Relaxed structures: TiSSe

In a sheet of TiSSe, every Ti atom was replaced by Ge, Zr or Sn. Each began in the structure of TiSSe, and the atoms and the in-plane lattice relaxed within its symmetry.

A sheet of ZrSSe, held on the lattice of TiSSe, relaxed in PBEsol (VASP):
3
Lattice="3.409 0 0 -1.7045 2.9523 0 0 0 15.9752" pbc="T T F"
Se 0 0 6.34
Zr 1.705 0.984 8.115
S 0 1.968 9.643
